Relaxed structures: LiGaSe2

In LiGaSe2, every Ga atom was replaced by Al, Fe or In. Each began in the structure of LiGaSe2, and the atoms and the lattice relaxed within its symmetry.

LiGaSe2 (I-42d), relaxed in PBEsol (GPAW):
{"group": "I-42d", "cell": {"a": 5.878, "c": 10.808}, "sites": [["Ga", "4b", 0, 0, 0.5], ["Li", "4a", 0, 0, 0], ["Se", "8d", 0.2336, 0.75, 0.625]]}

LiFeSe2 (I-42d), spin-polarized, not the ground state, relaxed in r2SCAN (VASP) (doubtful):
{"group": "I-42d", "cell": {"a": 5.881, "c": 10.932}, "sites": [["Fe", "4b", 0, 0, 0.5], ["Li", "4a", 0, 0, 0], ["Se", "8d", 0.228, 0.75, 0.625]]}

LiAlSe2 (I-42d), held on the lattice of LiGaSe2, relaxed in PBEsol (GPAW):
{"group": "I-42d", "cell": {"a": 5.878, "c": 10.808}, "sites": [["Al", "4b", 0, 0, 0.5], ["Li", "4a", 0, 0, 0], ["Se", "8d", 0.2277, 0.75, 0.625]]}

LiAlSe2 (I-42d), held on the lattice of LiGaSe2, relaxed in r2SCAN (VASP):
{"group": "I-42d", "cell": {"a": 5.875, "c": 10.817}, "sites": [["Al", "4b", 0, 0, 0.5], ["Li", "4a", 0, 0, 0], ["Se", "8d", 0.2259, 0.75, 0.625]]}
